Relaxed structures: CaCO3

Hydrostatic pressure was applied to CaCO3. The atoms and the lattice relaxed at each pressure.

CaCO3 (R-3c), relaxed in r2SCAN+rVV10 (VASP):
{"group": "R-3c", "cell": {"a": 5.012, "c": 16.789}, "sites": [["C", "6a", 0, 0, 0.25], ["Ca", "6b", 0, 0, 0], ["O", "18e", 0, 0.2576, 0.25]]}

CaCO3 (R-3c), at 5 GPa, relaxed in r2SCAN (VASP):
{"group": "R-3c", "cell": {"a": 4.979, "c": 16.307}, "sites": [["C", "6a", 0, 0, 0.25], ["Ca", "6b", 0, 0, 0], ["O", "18e", 0, 0.2584, 0.75]]}

CaCO3 (R-3c), at 5 GPa, relaxed in r2SCAN+rVV10 (VASP):
{"group": "R-3c", "cell": {"a": 4.975, "c": 16.144}, "sites": [["C", "6a", 0, 0, 0.25], ["Ca", "6b", 0, 0, 0], ["O", "18e", 0, 0.2586, 0.25]]}

CaCO3 (R-3c), at 10 GPa, relaxed in r2SCAN (VASP):
{"group": "R-3c", "cell": {"a": 4.956, "c": 15.717}, "sites": [["C", "6a", 0, 0, 0.25], ["Ca", "6b", 0, 0, 0], ["O", "18e", 0, 0.2588, 0.25]]}

CaCO3 (R-3c), at 10 GPa, relaxed in PBEsol (VASP):
{"group": "R-3c", "cell": {"a": 4.945, "c": 15.56}, "sites": [["C", "6a", 0, 0, 0.25], ["Ca", "6b", 0, 0, 0], ["O", "18e", 0, 0.26, 0.75]]}

CaCO3 (R-3c), at 10 GPa, relaxed in r2SCAN+rVV10 (VASP):
{"group": "R-3c", "cell": {"a": 4.957, "c": 15.541}, "sites": [["C", "6a", 0, 0, 0.25], ["Ca", "6b", 0, 0, 0], ["O", "18e", 0, 0.2588, 0.75]]}

CaCO3 (R-3c), at 20 GPa, relaxed in r2SCAN (VASP):
{"group": "R-3c", "cell": {"a": 4.951, "c": 14.578}, "sites": [["C", "6a", 0, 0, 0.25], ["Ca", "6b", 0, 0, 0], ["O", "18e", 0, 0.2577, 0.25]]}

CaCO3 (R-3c), at 20 GPa, relaxed in PBEsol (VASP):
{"group": "R-3c", "cell": {"a": 4.945, "c": 14.37}, "sites": [["C", "6a", 0, 0, 0.25], ["Ca", "6b", 0, 0, 0], ["O", "18e", 0, 0.2586, 0.25]]}

CaCO3 (R-3c), at 20 GPa, relaxed in r2SCAN+rVV10 (VASP):
{"group": "R-3c", "cell": {"a": 4.958, "c": 14.386}, "sites": [["C", "6a", 0, 0, 0.25], ["Ca", "6b", 0, 0, 0], ["O", "18e", 0, 0.2573, 0.25]]}
